Relaxed structures: TiSi2

In TiSi2, one Si atom in 20 (12-fold site) was replaced by Al or In. All runs used one cell of 30 atoms, in which the atoms and the lattice relaxed.

In substituting for Si (12-fold site) in TiSi2 (C2/c), 1 in 20, relaxed in PBEsol (Quantum ESPRESSO):
30
Lattice="1.769 -6.7211 3.5904 -1.769 -6.7211 -3.5904 7.0728 0 -3.5888" pbc="T T T"
Si 5.287 -10.065 -4.49
Si 3.58 -7.519 -4.511
Ti 5.282 -5.324 -4.489
Ti 1.848 -8.114 -2.779
Ti 7.004 -1.393 -2.788
Si 5.304 -12.643 -2.701
Si 3.536 -10.105 -2.692
Si 7.067 -10.086 -2.676
Si 0.003 -5.85 -2.724
Si 3.536 -5.938 -2.692
Si 7.07 -5.85 -2.66
Si 1.777 -3.371 -2.68
Si 5.295 -3.371 -2.704
Ti 3.536 -1.371 -2.692
Ti 5.224 -8.114 -2.604
Ti 3.548 -12.067 -0.902
Ti 0 -12.039 -0.898
Si 1.785 -10.065 -0.894
Si 5.294 -10.081 -0.887
In 0 -7.662 -0.898
Si 3.493 -7.519 -0.872
Si 7.045 -7.502 -0.92
Ti 1.791 -5.324 -0.895
Ti 5.293 -5.346 -0.892
Si 0 -3.369 -0.898
Si 3.547 -3.36 -0.906
Si 1.796 -0.781 -0.873
Si 3.538 -5.922 0.908
Si 1.774 -3.365 0.882
Ti 1.837 -8.114 0.994
